Relaxed structures: Zn2Mo3O8

In Zn2Mo3O8, one Mo atom in 6 was replaced by Sn, Au or Pb. All runs used one cell of 26 atoms, in which the atoms and the lattice relaxed.

Sn substituting for Mo in Zn2Mo3O8 (P63mc), 1 in 6, relaxed in r2SCAN (doubtful: this method may have relaxed the cell to another structure than the given one):
26
Lattice="5.9502 -0.1249 -0.1098 -3.0833 5.0905 0.1098 -0.1707 0.0986 9.9849" pbc="T T T"
Zn -0.069 3.35 0.123
O 2.904 0.083 0.663
O 1.546 2.418 0.652
O 4.246 2.409 0.663
O 5.892 -0.091 0.955
Mo 4.282 0.838 1.965
Mo 1.591 0.889 1.998
Mo 2.892 3.143 1.998
O -0.027 1.689 2.948
O 1.391 4.145 2.948
O -1.582 4.224 3.078
O 2.945 1.61 3.379
Zn -0.033 3.33 4.152
Zn 2.649 1.781 5.278
O -1.518 2.55 5.836
O 1.073 2.691 5.803
O -0.1 5.005 5.836
O -3.102 5.101 5.863
Sn -1.614 4.242 6.964
Mo -0.281 1.543 7.059
Mo 1.39 4.438 7.059
O 1.288 0.895 7.937
O 2.736 3.403 7.937
O -0.159 3.402 8.147
O 4.255 0.854 8.164
Zn 2.685 1.76 9.093

Sn substituting for Mo in Zn2Mo3O8 (P63mc), 1 in 6, relaxed in PBEsol (doubtful: this method may have relaxed the cell to another structure than the given one):
26
Lattice="5.9382 -0.1245 -0.1014 -3.077 5.0804 0.1014 -0.1567 0.0905 9.9719" pbc="T T T"
Zn -0.067 3.343 0.125
O 2.899 0.083 0.668
O 1.545 2.412 0.657
O 4.239 2.404 0.668
O 5.879 -0.09 0.973
Mo 4.274 0.837 1.968
Mo 1.585 0.885 2.001
Mo 2.887 3.141 2.001
O -0.028 1.684 2.941
O 1.389 4.138 2.941
O -1.581 4.217 3.07
O 2.938 1.608 3.368
Zn -0.032 3.322 4.144
Zn 2.659 1.769 5.273
O -1.49 2.529 5.805
O 1.086 2.677 5.797
O -0.074 4.982 5.805
O -3.095 5.091 5.853
Sn -1.597 4.226 6.946
Mo -0.265 1.541 7.05
Mo 1.394 4.415 7.05
O 1.29 0.9 7.932
O 2.727 3.389 7.932
O 4.25 0.85 8.146
O -0.136 3.382 8.138
Zn 2.694 1.748 9.095

Sn substituting for Mo in Zn2Mo3O8 (P63mc), 1 in 6, relaxed in HSE06 (doubtful: this method may have relaxed the cell to another structure than the given one):
26
Lattice="5.9262 -0.1253 -0.1034 -3.0716 5.0695 0.1034 -0.1582 0.0914 10.0562" pbc="T T T"
Zn -0.063 3.332 0.109
O 2.899 0.082 0.691
O 1.554 2.399 0.677
O 4.233 2.393 0.691
O 5.878 -0.098 0.98
Mo 4.263 0.835 1.973
Mo 1.592 0.882 2.011
Mo 2.887 3.125 2.011
O -0.019 1.67 2.951
O 1.398 4.126 2.951
O -1.574 4.205 3.074
O 2.935 1.601 3.387
Zn -0.014 3.304 4.174
Zn 2.643 1.77 5.297
O -1.513 2.538 5.901
O 1.069 2.679 5.857
O -0.1 4.985 5.901
O -3.084 5.076 5.92
Sn -1.602 4.221 7.021
Mo -0.28 1.528 7.104
Mo 1.391 4.423 7.104
O 1.274 0.885 7.991
O 2.725 3.398 7.991
O 4.247 0.844 8.21
O -0.15 3.383 8.195
Zn 2.673 1.753 9.157

Au substituting for Mo in Zn2Mo3O8 (P63mc), 1 in 6, relaxed in r2SCAN (doubtful: this method may have relaxed the cell to another structure than the given one):
26
Lattice="5.9552 -0.1124 0.0297 -3.075 5.1002 -0.03 0.0466 -0.0275 9.937" pbc="T T T"
Zn -0.021 3.332 0.067
O 2.943 0.073 0.726
O 1.578 2.41 0.711
O 4.284 2.396 0.725
O 5.936 -0.105 1.111
Mo 4.302 0.838 2.05
Mo 2.911 3.15 2.05
Mo 1.603 0.885 2.051
O -0.039 1.704 2.934
O 1.382 4.163 2.934
O -1.594 4.24 2.991
O 2.96 1.612 3.442
Zn -0.073 3.363 4.12
Zn 3 1.587 5.354
O 5.573 0.103 5.554
O 1.389 2.517 5.832
O -1.271 2.551 5.768
O 0.031 4.802 5.765
Mo -0.005 1.478 6.952
Au -1.542 4.21 6.984
Mo 1.593 4.244 6.953
O 4.358 0.803 7.989
O 1.351 0.874 8.075
O 0.262 3.168 8.093
O 2.793 3.371 8.074
Zn 2.912 1.638 9.137

Au substituting for Mo in Zn2Mo3O8 (P63mc), 1 in 6, relaxed in PBEsol (doubtful: this method may have relaxed the cell to another structure than the given one):
26
Lattice="5.9145 -0.0995 0.0539 -3.0434 5.0739 -0.0535 0.0861 -0.0491 9.9524" pbc="T T T"
Zn -0.016 3.32 0.035
O 2.924 0.078 0.737
O 1.558 2.41 0.727
O 4.261 2.393 0.738
O 5.893 -0.093 1.145
Mo 4.269 0.845 2.065
Mo 1.586 0.887 2.057
Mo 2.891 3.148 2.057
O -0.046 1.698 2.938
O 1.372 4.156 2.938
O -1.584 4.225 2.975
O 2.931 1.618 3.439
Zn -0.091 3.363 4.109
Zn 3.064 1.543 5.351
O 5.574 0.093 5.555
O -1.198 2.526 5.757
O 0.079 4.745 5.76
O 1.468 2.466 5.875
Mo 0.059 1.439 6.942
Mo 1.652 4.199 6.941
Au -1.503 4.178 7.023
O 4.37 0.789 7.985
O 1.362 0.873 8.145
O 0.273 3.155 8.066
O 2.792 3.355 8.147
Zn 2.951 1.609 9.169

Pb substituting for Mo in Zn2Mo3O8 (P63mc), 1 in 6, relaxed in r2SCAN (doubtful: this method may have relaxed the cell to another structure than the given one):
26
Lattice="6.0975 -0.1875 -0.0379 -3.2111 5.1868 0.0379 -0.0604 0.0348 9.8139" pbc="T T T"
Zn 0.072 3.291 0.194
O 2.932 -0.012 0.684
O 4.363 2.466 0.684
O 5.932 -0.092 0.825
O 1.671 2.368 0.79
Mo 4.29 0.856 1.906
Mo 1.453 0.638 1.997
Mo 3.06 3.422 1.997
O -0.081 1.627 2.844
O 1.436 4.256 2.844
O 2.877 1.672 3.216
O -1.571 4.24 3.175
Zn 0.12 3.264 4.085
Zn 2.91 1.653 5.152
O -1.328 2.421 5.554
O 0.126 4.939 5.554
O 6.031 -0.149 5.659
O 1.291 2.587 5.711
Pb -1.599 4.256 6.81
Mo -0.204 1.556 6.941
Mo 1.437 4.398 6.941
O 4.301 0.85 7.946
O 1.228 1.023 7.925
O 2.614 3.424 7.925
O -0.012 3.34 8.048
Zn 2.78 1.728 9.022

Pb substituting for Mo in Zn2Mo3O8 (P63mc), 1 in 6, relaxed in PBEsol (doubtful: this method may have relaxed the cell to another structure than the given one):
26
Lattice="6.0756 -0.1872 -0.0355 -3.1999 5.168 0.0355 -0.0562 0.0325 9.8232" pbc="T T T"
Zn 0.072 3.279 0.189
O 2.924 -0.014 0.689
O 4.35 2.455 0.689
O 5.917 -0.096 0.844
O 1.664 2.36 0.791
Mo 4.281 0.849 1.911
Mo 1.46 0.639 2.001
Mo 3.052 3.397 2.001
O -0.074 1.614 2.849
O 1.442 4.238 2.849
O 2.873 1.662 3.218
O -1.559 4.221 3.176
Zn 0.116 3.254 4.082
Zn 2.899 1.647 5.155
O -1.317 2.407 5.548
O 0.133 4.918 5.548
O 5.998 -0.142 5.668
O 1.285 2.578 5.718
Pb -1.599 4.244 6.811
Mo -0.203 1.56 6.945
Mo 1.424 4.377 6.945
O 4.283 0.848 7.947
O 1.219 1.028 7.94
O 2.595 3.411 7.94
O -0.009 3.326 8.056
Zn 2.778 1.717 9.033

Pb substituting for Mo in Zn2Mo3O8 (P63mc), 1 in 6, relaxed in r2SCAN+rVV10 (doubtful: this method may have relaxed the cell to another structure than the given one):
26
Lattice="6.0843 -0.1906 -0.0361 -3.2072 5.1739 0.0361 -0.0578 0.0334 9.7508" pbc="T T T"
Zn 0.069 3.283 0.198
O 2.919 -0.013 0.672
O 4.348 2.462 0.672
O 5.914 -0.092 0.81
O 1.662 2.363 0.785
Mo 4.276 0.853 1.895
Mo 1.446 0.638 1.985
Mo 3.047 3.412 1.985
O -0.089 1.626 2.83
O 1.424 4.247 2.83
O 2.863 1.669 3.202
O -1.574 4.231 3.166
Zn 0.11 3.259 4.057
Zn 2.901 1.647 5.131
O -1.325 2.413 5.51
O 0.125 4.924 5.51
O 6.032 -0.161 5.608
O 1.288 2.579 5.674
Pb -1.592 4.242 6.766
Mo -0.197 1.547 6.894
Mo 1.439 4.38 6.894
O 4.301 0.839 7.904
O 1.237 1.009 7.878
O 2.621 3.407 7.878
O -0.009 3.327 7.997
Zn 2.783 1.716 8.962

Pb substituting for Mo in Zn2Mo3O8 (P63mc), 1 in 6, relaxed in HSE06 (doubtful: this method may have relaxed the cell to another structure than the given one):
26
Lattice="6.0688 -0.1823 -0.0329 -3.1923 5.1646 0.0329 -0.0516 0.0298 9.8948" pbc="T T T"
Zn 0.078 3.277 0.178
O 2.924 -0.011 0.714
O 4.348 2.456 0.714
O 1.677 2.353 0.801
O 5.912 -0.092 0.856
Mo 4.255 0.865 1.922
Mo 1.451 0.64 2.013
Mo 3.047 3.406 2.013
O -0.076 1.617 2.849
O 1.438 4.239 2.849
O 2.859 1.671 3.237
O -1.568 4.227 3.168
Zn 0.143 3.239 4.124
Zn 2.906 1.644 5.181
O -1.313 2.413 5.617
O 0.13 4.913 5.617
O 6.011 -0.149 5.739
O 1.291 2.576 5.78
Pb -1.576 4.231 6.862
Mo -0.198 1.543 6.998
Mo 1.441 4.383 6.998
O 4.293 0.843 8.002
O 1.214 1.017 7.974
O 2.603 3.422 7.974
O -0.008 3.326 8.101
Zn 2.771 1.722 9.1
